Fe5Pt2 (C2/m)

This crystal was derived from Fe5Ni2 (C2/m; itself made from Fe by substitution) by replacing Ni by Pt.

Method
VASP relaxed the cell in PBEsol, with PBE PAW potentials (Fe, Pt), a 450 eV cutoff, Gaussian smearing of 0.1 eV.

Computing times, on virtual CPUs of a shared Intel Xeon (Granite Rapids) server
Method | k-points | One run
PBEsol (VASP) | 17×17×5 | 3.5 min on 16 CPUs
One run is the wall time to compute the 7-atom cell from scratch, at fixed geometry with those k-points, plus any analysis of its bands, orbitals and charges, which differs between methods.

The density of states is a broadened average over interpolated bands, and can be 20% or more from the value at the Fermi level itself. The spins were started parallel, and another order may lie lower.

Structure
Monoclinic, C2/m (No. 12), with a = 8.698 Å, b = 2.638 Å, c = 7.774 Å, β = 96.8°
Fe 4i (0.423, 0, 0.210), 4i (0.138, 0, 0.061), 2c (0, 0, 1/2)
Pt 4i (0.292, 0, 0.655)

Properties
Method | Spin moment per atom (μB) | Volume per atom (Å³) | Density of states at E_F (states/eV per atom)
PBEsol | 1.99 | 12.65 | 1.00

It has no band gap in PBEsol, and the states at the Fermi level are mainly Fe d. PBEsol in our DFT code has no result, as it relaxes the crystal to another structure. Local-orbital PBEsol in the program CP2K has no result, as it didn't converge within the allowed steps.

Experiment
The measured saturation moment per atom is 2.09 μB (quoted by Liot, 2014; on samples of about this composition whose sites are disordered; it includes the orbital moment), while PBEsol gives 1.99 μB.